Relaxed structures: KF

Biaxial strain was applied to KF in the (001) plane. Positive strain is tensile. The atoms and the rest of the lattice relaxed, so that the only stress is the imposed one.

KF (Fm-3m), +0.8% biaxial strain in the (001) plane, relaxed in r2SCAN (VASP):
{"group": "I4/mmm", "cell": {"a": 3.789, "c": 5.301}, "sites": [["F", "2b", 0, 0, 0.5], ["K", "2a", 0, 0, 0]]}

KF (Fm-3m), +1.6% biaxial strain in the (001) plane, relaxed in r2SCAN (VASP):
{"group": "I4/mmm", "cell": {"a": 3.819, "c": 5.287}, "sites": [["F", "2b", 0, 0, 0.5], ["K", "2a", 0, 0, 0]]}

KF (Fm-3m), +2.4% biaxial strain in the (001) plane, relaxed in r2SCAN (VASP):
{"group": "I4/mmm", "cell": {"a": 3.849, "c": 5.273}, "sites": [["F", "2b", 0, 0, 0.5], ["K", "2a", 0, 0, 0]]}

KF (Fm-3m), +2.4% biaxial strain in the (001) plane, other dimensions held, relaxed in r2SCAN (VASP):
{"group": "I4/mmm", "cell": {"a": 3.849, "c": 5.316}, "sites": [["F", "2b", 0, 0, 0.5], ["K", "2a", 0, 0, 0]]}
